Sr4Mg3 (I4/mmm)

The starting structure is a calculated one from the Alexandria database (agm003257989).

Structure relaxed by r2SCAN in our DFT code. Also run on that structure: the hybrid HSE06 (our DFT code). Relaxed separately: PBEsol (VASP) and the machine-learned potential SevenNet-0.

Computing times, on virtual CPUs of a shared AMD EPYC server
Method | k-points | One run
r2SCAN (our DFT code) | 10×10×10 | 1.9 min on 1 CPU
r2SCAN (VASP) | 10×10×10 | not given
PBEsol (VASP) | 10×10×10 | not given
r2SCAN+D3(BJ)-ATM+SOC (our DFT code) | 10×10×10 | 2 min on 4 CPUs
HSE06 (our DFT code) | 10×10×10 | 2.1 min on 16 CPUs
SevenNet-0 | n/a | under 1 s on 1 CPU
One run is the wall time to compute the 7-atom cell from scratch, at fixed geometry with those k-points, plus any analysis of its bands, orbitals and charges, which differs between methods.

HSE06 tends to make a metal's bands too wide and its moments too large, so a GGA is often nearer to measurement. The density of states is a broadened average over interpolated bands, and can be 20% or more from the value at the Fermi level itself.

The crystal is tetragonal (I4/mmm). Its primitive cell in fractional coordinates:
a, b, c = 4.071, 4.071, 17.201 Å; α, β, γ = 96.8°, 83.2°, 90°
Mg 0 0 0
Mg 0.2719 0.7281 0.4563
Mg 0.7281 0.2719 0.5437
Sr 0.161 0.839 0.678
Sr 0.839 0.161 0.322
Sr 0.4361 0.5639 0.1278
Sr 0.5639 0.4361 0.8722

At 0 K, LDA in our DFT code finds no imaginary vibration at the zone centre, though SevenNet-0 finds it unstable, with imaginary vibration in a supercell of 28 atoms (down to 41i cm⁻¹).

Formation energy (eV/atom): r2SCAN gives −0.011, PBEsol gives −0.021, SevenNet-0 gives −0.024
Volume per atom (Å³): r2SCAN gives 40.16, PBEsol gives 38.12, SevenNet-0 gives 40.35
Bulk modulus (GPa): SevenNet-0 gives 15
Density of states at E_F (states/eV per atom): r2SCAN gives 0.87, HSE06 gives 0.77, PBEsol gives 0.87
Shear modulus (GPa): SevenNet-0 gives 8
Debye temperature from elasticity (K): SevenNet-0 gives 172
Highest phonon at Γ (cm⁻¹): SevenNet-0 gives 174

It has no band gap in r2SCAN. It has none in HSE06 either.